La4CuZn (P4/mmm)

The starting structure is a calculated one from the Alexandria database (agm005933655).

We optimised the atoms and lattice with plane-wave r2SCAN in our DFT code, keeping the symmetry. We then ran the hybrid HSE06 (our DFT code) on the result. For comparison we relaxed it with PBEsol (our DFT code) and the machine-learned potential MACE-MPA-0.

Computing times, on virtual CPUs of a shared AMD EPYC server
Method | k-points | One run
r2SCAN (our DFT code) | 9×9×3 | 43 s on 1 CPU
r2SCAN (VASP) | 9×9×3 | not given
PBEsol (our DFT code) | 9×9×3 | 32 s on 1 CPU
r2SCAN+SOC (our DFT code) | 9×9×3 | 1.8 min on 1 CPU
HSE06 (our DFT code) | 9×9×3 | 2 min on 6 CPUs
HSE12 (our DFT code) | 9×9×3 | 56 s on 6 CPUs
MACE-MPA-0 | n/a | under 1 s on 1 CPU
One run is the wall time to compute the 6-atom cell from scratch, at fixed geometry with those k-points, plus any analysis of its bands, orbitals and charges, which differs between methods.

HSE06 tends to make a metal's bands too wide and its moments too large, so a GGA is often nearer to measurement. The density of states is a broadened average over interpolated bands, and can be 20% or more from the value at the Fermi level itself.

Property | r2SCAN | HSE06 | PBEsol | MACE-MPA-0
Formation energy (eV/atom) | −0.135 | n/a | −0.110 | −0.149
Volume per atom (Å³) | 30.06 | n/a | 26.62 | 29.46
Bulk modulus (GPa) | n/a | n/a | 28 | 33
Density of states at E_F (states/eV per atom) | 1.17 | 0.76 | 1.05 | n/a
Highest phonon at Γ (cm⁻¹) | n/a | n/a | 129 | 119

It has no band gap in r2SCAN, and the states at the Fermi level are mainly La d. It has none in HSE06 or HSE12 either.

At 0 K, PBEsol finds no imaginary vibration at the zone centre.

The crystal is tetragonal (P4/mmm). Its primitive cell in extended XYZ format, in Å:
6
Lattice="3.781 0 0 0 3.781 0 0 0 12.6179" pbc="T T T"
Cu 0 0 0
Zn 1.89 1.89 6.309
La 0 0 4.559
La 0 0 8.059
La 1.89 1.89 1.62
La 1.89 1.89 10.998